Relaxed structures: TiMo

Films of TiMo with (100) faces were cut to different thicknesses. Each has the bulk's composition, and bare surfaces. The in-plane lattice was held at the bulk's, and all atoms relaxed.

The (100) surface of TiMo (Cmmm), 4.8 Å film, relaxed in PBE (VASP):
6
Lattice="4.6671 0 0 0 4.3001 0 0 0 16.1779" pbc="T T F"
Ti 0 2.15 6.582
Mo 2.334 0 6.735
Mo 0 0 8.089
Ti 2.334 2.15 8.089
Mo 2.334 0 9.443
Ti 0 2.15 9.596

The (100) surface of TiMo (Cmmm), 6.4 Å film, relaxed in PBE (VASP):
8
Lattice="4.6671 0 0 0 4.3001 0 0 0 17.7668" pbc="T T F"
Ti 0 2.15 6.545
Mo 2.334 0 6.701
Mo 0 0 7.99
Ti 2.334 2.15 8.13
Ti 0 2.15 9.637
Mo 2.334 0 9.777
Mo 0 0 11.066
Ti 2.334 2.15 11.222
